Relaxed structures: AuCuSn2

In AuCuSn2, every Cu atom was replaced by Co, Ni, Pd or Ag. Each began in the structure of AuCuSn2, and the atoms and the lattice relaxed within its symmetry.

AuCoSn2 (P3m1), relaxed in PBEsol (GPAW):
{"group": "P3m1", "cell": {"a": 4.075, "c": 15.933}, "sites": [["Au", "1a", 0, 0, 0.1611], ["Au", "1a", 0, 0, 0.4928], ["Au", "1a", 0, 0, 0.6792], ["Co", "1a", 0, 0, 0.3275], ["Co", "1a", 0, 0, 0.8452], ["Co", "1a", 0, 0, 0.9939], ["Sn", "1b", "1/3", "2/3", 0.0621], ["Sn", "1b", "1/3", "2/3", 0.395], ["Sn", "1b", "1/3", "2/3", 0.7789], ["Sn", "1c", "2/3", "1/3", 0.2589], ["Sn", "1c", "2/3", "1/3", 0.5857], ["Sn", "1c", "2/3", "1/3", 0.9198]]}

AuNiSn2 (P3m1), relaxed in r2SCAN (VASP):
{"group": "P3m1", "cell": {"a": 4.121, "c": 16.052}, "sites": [["Au", "1a", 0, 0, 0.161], ["Au", "1a", 0, 0, 0.4919], ["Au", "1a", 0, 0, 0.6797], ["Ni", "1a", 0, 0, 0.3258], ["Ni", "1a", 0, 0, 0.845], ["Ni", "1a", 0, 0, 0.9965], ["Sn", "1b", "1/3", "2/3", 0.0638], ["Sn", "1b", "1/3", "2/3", 0.3961], ["Sn", "1b", "1/3", "2/3", 0.7761], ["Sn", "1c", "2/3", "1/3", 0.2578], ["Sn", "1c", "2/3", "1/3", 0.5857], ["Sn", "1c", "2/3", "1/3", 0.9204]]}

AuNiSn2 (P3m1), relaxed in PBEsol (GPAW):
{"group": "P3m1", "cell": {"a": 4.093, "c": 15.975}, "sites": [["Au", "1a", 0, 0, 0.161], ["Au", "1a", 0, 0, 0.4922], ["Au", "1a", 0, 0, 0.6795], ["Ni", "1a", 0, 0, 0.326], ["Ni", "1a", 0, 0, 0.845], ["Ni", "1a", 0, 0, 0.9963], ["Sn", "1b", "1/3", "2/3", 0.0641], ["Sn", "1b", "1/3", "2/3", 0.3966], ["Sn", "1b", "1/3", "2/3", 0.7758], ["Sn", "1c", "2/3", "1/3", 0.2574], ["Sn", "1c", "2/3", "1/3", 0.5858], ["Sn", "1c", "2/3", "1/3", 0.9203]]}

AuPdSn2 (P3m1), relaxed in PBEsol (GPAW):
{"group": "P3m1", "cell": {"a": 4.151, "c": 16.854}, "sites": [["Au", "1a", 0, 0, 0.1644], ["Au", "1a", 0, 0, 0.4977], ["Au", "1a", 0, 0, 0.6713], ["Pd", "1a", 0, 0, 0.3315], ["Pd", "1a", 0, 0, 0.8367], ["Pd", "1a", 0, 0, 0.9984], ["Sn", "1b", "1/3", "2/3", 0.0753], ["Sn", "1b", "1/3", "2/3", 0.4086], ["Sn", "1b", "1/3", "2/3", 0.761], ["Sn", "1c", "2/3", "1/3", 0.2527], ["Sn", "1c", "2/3", "1/3", 0.5842], ["Sn", "1c", "2/3", "1/3", 0.9182]]}

AuAgSn2 (P3m1), relaxed in r2SCAN (VASP):
{"group": "P3m1", "cell": {"a": 4.364, "c": 16.78}, "sites": [["Ag", "1a", 0, 0, 0.3332], ["Ag", "1a", 0, 0, 0.8341], ["Ag", "1a", 0, 0, 0.9992], ["Au", "1a", 0, 0, 0.1665], ["Au", "1a", 0, 0, 0.4994], ["Au", "1a", 0, 0, 0.6677], ["Sn", "1b", "1/3", "2/3", 0.0875], ["Sn", "1b", "1/3", "2/3", 0.4217], ["Sn", "1b", "1/3", "2/3", 0.747], ["Sn", "1c", "2/3", "1/3", 0.245], ["Sn", "1c", "2/3", "1/3", 0.5829], ["Sn", "1c", "2/3", "1/3", 0.9159]]}

AuAgSn2 (P3m1), relaxed in PBEsol (GPAW):
{"group": "P3m1", "cell": {"a": 4.327, "c": 16.611}, "sites": [["Ag", "1a", 0, 0, 0.3329], ["Ag", "1a", 0, 0, 0.8345], ["Ag", "1a", 0, 0, 0.9992], ["Au", "1a", 0, 0, 0.1663], ["Au", "1a", 0, 0, 0.4991], ["Au", "1a", 0, 0, 0.6681], ["Sn", "1b", "1/3", "2/3", 0.0856], ["Sn", "1b", "1/3", "2/3", 0.4197], ["Sn", "1b", "1/3", "2/3", 0.7485], ["Sn", "1c", "2/3", "1/3", 0.2466], ["Sn", "1c", "2/3", "1/3", 0.5832], ["Sn", "1c", "2/3", "1/3", 0.9164]]}

AuAgSn2 (P3m1), held on the lattice of AuCuSn2, relaxed in r2SCAN (VASP):
{"group": "P3m1", "cell": {"a": 4.256, "c": 15.875}, "sites": [["Ag", "1a", 0, 0, 0.3328], ["Ag", "1a", 0, 0, 0.8347], ["Ag", "1a", 0, 0, 0.9991], ["Au", "1a", 0, 0, 0.1662], ["Au", "1a", 0, 0, 0.4991], ["Au", "1a", 0, 0, 0.6681], ["Sn", "1b", "1/3", "2/3", 0.0843], ["Sn", "1b", "1/3", "2/3", 0.418], ["Sn", "1b", "1/3", "2/3", 0.7502], ["Sn", "1c", "2/3", "1/3", 0.2476], ["Sn", "1c", "2/3", "1/3", 0.5833], ["Sn", "1c", "2/3", "1/3", 0.9166]]}

AuAgSn2 (P3m1), held on the lattice of AuCuSn2, relaxed in PBEsol (GPAW):
{"group": "P3m1", "cell": {"a": 4.226, "c": 15.784}, "sites": [["Ag", "1a", 0, 0, 0.3326], ["Ag", "1a", 0, 0, 0.835], ["Ag", "1a", 0, 0, 0.999], ["Au", "1a", 0, 0, 0.166], ["Au", "1a", 0, 0, 0.4989], ["Au", "1a", 0, 0, 0.6685], ["Sn", "1b", "1/3", "2/3", 0.0833], ["Sn", "1b", "1/3", "2/3", 0.417], ["Sn", "1b", "1/3", "2/3", 0.7511], ["Sn", "1c", "2/3", "1/3", 0.2483], ["Sn", "1c", "2/3", "1/3", 0.5835], ["Sn", "1c", "2/3", "1/3", 0.9168]]}
